Computed properties of NbMo2AlN4 (P2/m)

This crystal was derived from NbMo2CrN4 (P2/m; itself made from MoN by substitution) by replacing Cr by Al.

How was it computed?
PBEsol: plane-wave DFT (Quantum ESPRESSO), gave the structure
SevenNet-l3i5: machine-learned potential, relaxed for itself

Computing times, on virtual CPUs of a shared Intel Xeon server
Method | k-points | One run
PBEsol (Quantum ESPRESSO) | 7×12×6 | 67 s on 8 CPUs
r2SCAN (VASP) | 7×12×6 | not given
HSE06 (VASP) | 4×7×4 | not given
SevenNet-l3i5 | n/a | under 1 s on 1 CPU
One run is the wall time to compute the 8-atom cell from scratch, at fixed geometry with those k-points, plus any analysis of its bands, orbitals and charges, which differs between methods.

A machine-learned potential finds that this structure, once disturbed, distorts and gains at least 15 meV per atom. The density of states is a broadened average over interpolated bands, and can be 20% or more from the value at the Fermi level itself.

Where are the atoms?
The crystal is monoclinic (P2/m). Its primitive cell in POSCAR format:
NbMo2AlN4
1.0
4.9888 0 -0.0201
0 2.8199 0
-0.0233 0 5.5494
N Al Nb Mo
4 1 1 2
Direct
0.1774 0.5 0.2472
0.3412 0 0.7682
0.6588 0 0.2318
0.8226 0.5 0.7528
0.5 0.5 0
0 0 0
0 0 0.5
0.5 0.5 0.5

What does the calculation predict?
Property | PBEsol | SevenNet-l3i5
Formation energy (eV/atom) | −0.761 | −0.590
Volume per atom (Å³) | 9.76 | 10.17
Bulk modulus (GPa) | n/a | 275
Density of states at E_F (states/eV per atom) | 0.37 | n/a

It has no band gap in PBEsol, and the states at the Fermi level are mainly Mo d and Nb d. Local-orbital vdW-DF-cx in the program SIESTA disagrees on the formation energy, giving −0.970 eV/atom.

What is known of its stability?
At 0 K, SevenNet-l3i5 finds it unstable, with imaginary vibration at the zone centre (down to 137i cm⁻¹).